Computed properties of NiPtIr6 (P4/nmm)

NiPtIr6 was modelled from PtCu3 (I4/mmm) by making a 2 + 2 superlattice of Pt and Ni (001) planes, then replacing Cu by Ir.

VASP relaxed the cell in r2SCAN, with PBE PAW potentials (Ni, Ir, Pt), a 500 eV cutoff, Gaussian smearing of 0.1 eV. A copy was also relaxed with PBEsol (VASP) and the machine-learned potential SevenNet-0.

Computing times, on virtual CPUs of a shared Intel Xeon server
Method | k-points | One run
r2SCAN (VASP) | 9×9×2 | not given
PBEsol (VASP) | 9×9×2 | not given
SevenNet-0 | n/a | under 1 s on 1 CPU
PBEsol+DMFT (w2dynamics) | 10×10×2 | 18 min on 8 CPUs
One run is the wall time to compute the 16-atom cell from scratch, at fixed geometry with those k-points, plus any analysis of its bands, orbitals and charges, which differs between methods. DMFT's k-points and times are for primitive cells, which can have fewer atoms, and one run covers its bands and all the iterations of its loop.

r2SCAN tends to overstate a metal's moments. The density of states is a broadened average over interpolated bands, and can be 20% or more from the value at the Fermi level itself. The spins were started parallel, and another order may lie lower.

The crystal is tetragonal (P4/nmm). Its primitive cell in extended XYZ format, in Å:
16
Lattice="3.8313 0 0 0 3.8313 0 0 0 15.3307" pbc="T T T"
Ir 1.916 0 0.096
Ir 0 1.916 7.569
Ir 0 1.916 0.096
Ir 1.916 0 7.569
Ir 1.916 0 3.833
Ir 0 1.916 11.498
Ir 0 1.916 3.833
Ir 1.916 0 11.498
Ir 0 0 5.689
Ir 1.916 1.916 13.427
Ir 1.916 1.916 1.976
Ir 0 0 9.569
Ni 0 0 1.923
Ni 1.916 1.916 5.743
Pt 1.916 1.916 9.524
Pt 0 0 13.472

Formation energy (eV/atom): r2SCAN gives 0.074, PBEsol gives 0.080, SevenNet-0 gives 0.039
Spin moment per atom (μB): r2SCAN gives 0.29, PBEsol gives 0.08
Volume per atom (Å³): r2SCAN gives 14.07, PBEsol gives 13.81, SevenNet-0 gives 14.30
Bulk modulus (GPa): SevenNet-0 gives 307
Density of states within 0.4 eV of E_F (states/eV per atom): r2SCAN gives 1.10, PBEsol gives 1.29

It has no band gap in r2SCAN, and the states at the Fermi level are mainly Ir d. Dynamical mean-field theory (PBEsol+DMFT in w2dynamics; U = 8.5 eV and J = 0.93 eV on Ni d) describes the paramagnet at 600 K. Such results depend on U and J. The paramagnet is a Fermi liquid. It has a mass enhancement of 1.1 and no large unscreened d moment.

At 0 K, SevenNet-0 finds no imaginary vibration in a supercell of 64 atoms. In r2SCAN it is unstable against its elements.